Relaxed structures: Tb2Pd2In

Films of Tb2Pd2In with (100) faces were cut to different thicknesses. Each has the bulk's composition, and bare surfaces. The in-plane lattice was held at the bulk's, and all atoms relaxed.

Tb2Pd2In (P4/mbm), spin-polarized, relaxed in PBEsol:
{"group": "P4/mbm", "cell": {"a": 7.598, "c": 3.693}, "sites": [["In", "2b", 0, 0, 0.5], ["Pd", "4h", 0.129, 0.371, 0.5], ["Tb", "4g", 0.1729, 0.6729, 0]]}

Tb2Pd2In (P4/mbm), spin-polarized, relaxed in r2SCAN:
{"group": "P4/mbm", "cell": {"a": 7.721, "c": 3.71}, "sites": [["In", "2b", 0, 0, 0.5], ["Pd", "4h", 0.1277, 0.3723, 0.5], ["Tb", "4g", 0.1743, 0.6743, 0]]}

The (100) surface of Tb2Pd2In (P4/mbm), 3.8 Å film, spin-polarized, relaxed in PBEsol:
5
Lattice="7.5982 0 0 0 3.6933 0 0 0 15.6265" pbc="T T F"
Tb 4.864 0 6.484
Pd 2.584 1.847 7.135
In 0 1.847 7.813
Pd 5.014 1.847 8.492
Tb 2.734 0 9.143
